Relaxed structures: Ta4Cr3C7

The amount of F in Ta4Cr3C7 was varied, by putting it in place of one C atom (site 3 of 3) in cells of 28 and 14 atoms. In each cell the atoms and the lattice relaxed.

Ta4Cr3C7 (R3), spin-polarized, relaxed in r2SCAN+rVV10:
{"group": "R3", "cell": {"a": 8.169, "c": 7.546}, "sites": [["C", "3a", 0, 0, 0.0641], ["C", "9b", 0.0482, 0.811, 0.74], ["C", "9b", 0.1388, 0.4256, 0.0714], ["Cr", "9b", 0.1376, 0.4297, 0.5716], ["Ta", "3a", 0, 0, 0.5817], ["Ta", "9b", 0.0482, 0.8082, 0.2351]]}

Ta4Cr3C7 (R3), spin-polarized, relaxed in HSE12:
{"group": "R3", "cell": {"a": 8.182, "c": 7.56}, "sites": [["C", "3a", 0, 0, 0.0679], ["C", "9b", 0.0471, 0.8099, 0.7388], ["C", "9b", 0.1412, 0.4267, 0.0716], ["Cr", "9b", 0.1398, 0.4291, 0.5718], ["Ta", "3a", 0, 0, 0.5819], ["Ta", "9b", 0.0481, 0.8085, 0.2344]]}

F substituting for C (site 3 of 3) in Ta4Cr3C7 (R3), 7.14% F, spin-polarized, relaxed in r2SCAN:
{"group": "R3", "cell": {"a": 8.197, "c": 15.22}, "sites": [["C", "3a", 0, 0, 0.5347], ["C", "9b", 0.0474, 0.806, 0.2011], ["C", "9b", 0.0491, 0.8037, 0.7028], ["C", "9b", 0.1455, 0.4256, 0.0369], ["C", "9b", 0.1459, 0.4311, 0.5383], ["Cr", "9b", 0.0354, 0.8015, 0.4503], ["Cr", "9b", 0.041, 0.7883, 0.9428], ["F", "3a", 0, 0, 0.0321], ["Ta", "3a", 0, 0, 0.29], ["Ta", "3a", 0, 0, 0.7887], ["Ta", "9b", 0.1235, 0.4099, 0.792], ["Ta", "9b", 0.1412, 0.4278, 0.2872]]}

F substituting for C (site 3 of 3) in Ta4Cr3C7 (R3), 7.14% F, spin-polarized, relaxed in PBEsol:
{"group": "R3", "cell": {"a": 8.104, "c": 15.026}, "sites": [["C", "3a", 0, 0, 0.5312], ["C", "9b", 0.0477, 0.7978, 0.7013], ["C", "9b", 0.0492, 0.8054, 0.2013], ["C", "9b", 0.1494, 0.4269, 0.0381], ["C", "9b", 0.1505, 0.4347, 0.5406], ["Cr", "9b", 0.0338, 0.7773, 0.9369], ["Cr", "9b", 0.0372, 0.8, 0.4524], ["F", "3a", 0, 0, 0.0402], ["Ta", "3a", 0, 0, 0.2898], ["Ta", "3a", 0, 0, 0.7885], ["Ta", "9b", 0.1239, 0.4119, 0.7921], ["Ta", "9b", 0.138, 0.429, 0.2873]]}

F substituting for C (site 3 of 3) in Ta4Cr3C7 (R3), 7.14% F, spin-polarized, relaxed in r2SCAN+rVV10:
{"group": "R3", "cell": {"a": 8.179, "c": 15.19}, "sites": [["C", "3a", 0, 0, 0.5345], ["C", "9b", 0.0474, 0.8059, 0.2011], ["C", "9b", 0.049, 0.8033, 0.7028], ["C", "9b", 0.1457, 0.4255, 0.037], ["C", "9b", 0.1459, 0.4313, 0.5384], ["Cr", "9b", 0.0358, 0.8016, 0.4504], ["Cr", "9b", 0.0415, 0.789, 0.9429], ["F", "3a", 0, 0, 0.0318], ["Ta", "3a", 0, 0, 0.2899], ["Ta", "3a", 0, 0, 0.7886], ["Ta", "9b", 0.1241, 0.4104, 0.7919], ["Ta", "9b", 0.141, 0.4278, 0.2872]]}

F substituting for C (site 3 of 3) in Ta4Cr3C7 (R3), 7.14% F, spin-polarized, relaxed in HSE12:
{"group": "R3", "cell": {"a": 8.207, "c": 15.21}, "sites": [["C", "3a", 0, 0, 0.5357], ["C", "9b", 0.0484, 0.8089, 0.2005], ["C", "9b", 0.0497, 0.8056, 0.7029], ["C", "9b", 0.144, 0.427, 0.0366], ["C", "9b", 0.1445, 0.4301, 0.5372], ["Cr", "9b", 0.0365, 0.8033, 0.4511], ["Cr", "9b", 0.0438, 0.7926, 0.9444], ["F", "3a", 0, 0, 0.034], ["Ta", "3a", 0, 0, 0.2887], ["Ta", "3a", 0, 0, 0.7875], ["Ta", "9b", 0.1235, 0.4085, 0.7914], ["Ta", "9b", 0.1433, 0.428, 0.2873]]}

F substituting for C (site 3 of 3) in Ta4Cr3C7 (R3), 7.14% F, spin-polarized, relaxed in HSE06:
{"group": "R3", "cell": {"a": 8.19, "c": 15.208}, "sites": [["C", "3a", 0, 0, 0.5354], ["C", "9b", 0.0469, 0.8063, 0.2012], ["C", "9b", 0.0498, 0.8047, 0.7032], ["C", "9b", 0.1446, 0.4305, 0.5375], ["C", "9b", 0.1448, 0.4256, 0.0369], ["Cr", "9b", 0.0372, 0.8033, 0.4511], ["Cr", "9b", 0.0429, 0.7915, 0.9446], ["F", "3a", 0, 0, 0.025], ["Ta", "3a", 0, 0, 0.2899], ["Ta", "3a", 0, 0, 0.7872], ["Ta", "9b", 0.1232, 0.4102, 0.7923], ["Ta", "9b", 0.1428, 0.4276, 0.2874]]}

F substituting for C (site 3 of 3) in Ta4Cr3C7 (R3), 14.3% F, spin-polarized, relaxed in r2SCAN:
{"group": "R3", "cell": {"a": 8.195, "c": 7.746}, "sites": [["C", "9b", 0.0537, 0.8139, 0.7432], ["C", "9b", 0.1375, 0.4194, 0.0685], ["Cr", "9b", 0.1173, 0.4168, 0.546], ["F", "3a", 0, 0, 0.0836], ["Ta", "3a", 0, 0, 0.5746], ["Ta", "9b", 0.0445, 0.7876, 0.2562]]}

F substituting for C (site 3 of 3) in Ta4Cr3C7 (R3), 14.3% F, spin-polarized, relaxed in PBEsol:
{"group": "R3", "cell": {"a": 8.129, "c": 7.577}, "sites": [["C", "9b", 0.0541, 0.8196, 0.749], ["C", "9b", 0.1378, 0.4185, 0.0666], ["Cr", "9b", 0.105, 0.4061, 0.5412], ["F", "3a", 0, 0, 0.0874], ["Ta", "3a", 0, 0, 0.5769], ["Ta", "9b", 0.0434, 0.7876, 0.2551]]}

F substituting for C (site 3 of 3) in Ta4Cr3C7 (R3), 14.3% F, spin-polarized, relaxed in r2SCAN+rVV10:
{"group": "R3", "cell": {"a": 8.171, "c": 7.727}, "sites": [["C", "9b", 0.0542, 0.8144, 0.7433], ["C", "9b", 0.137, 0.419, 0.0687], ["Cr", "9b", 0.1179, 0.4166, 0.5462], ["F", "3a", 0, 0, 0.0824], ["Ta", "3a", 0, 0, 0.5749], ["Ta", "9b", 0.0442, 0.7878, 0.256]]}

F substituting for C (site 3 of 3) in Ta4Cr3C7 (R3), 14.3% F, spin-polarized, relaxed in HSE12:
{"group": "R3", "cell": {"a": 8.22, "c": 7.722}, "sites": [["C", "9b", 0.0518, 0.812, 0.7418], ["C", "9b", 0.1397, 0.4218, 0.068], ["Cr", "9b", 0.1213, 0.4194, 0.5495], ["F", "3a", 0, 0, 0.0848], ["Ta", "3a", 0, 0, 0.5686], ["Ta", "9b", 0.0468, 0.7889, 0.2563]]}

F substituting for C (site 3 of 3) in Ta4Cr3C7 (R3), 14.3% F, spin-polarized, relaxed in HSE06:
{"group": "R3", "cell": {"a": 8.216, "c": 7.728}, "sites": [["C", "9b", 0.0521, 0.8124, 0.7422], ["C", "9b", 0.1393, 0.4213, 0.0681], ["Cr", "9b", 0.1204, 0.419, 0.5487], ["F", "3a", 0, 0, 0.0837], ["Ta", "3a", 0, 0, 0.5698], ["Ta", "9b", 0.0463, 0.7887, 0.2564]]}
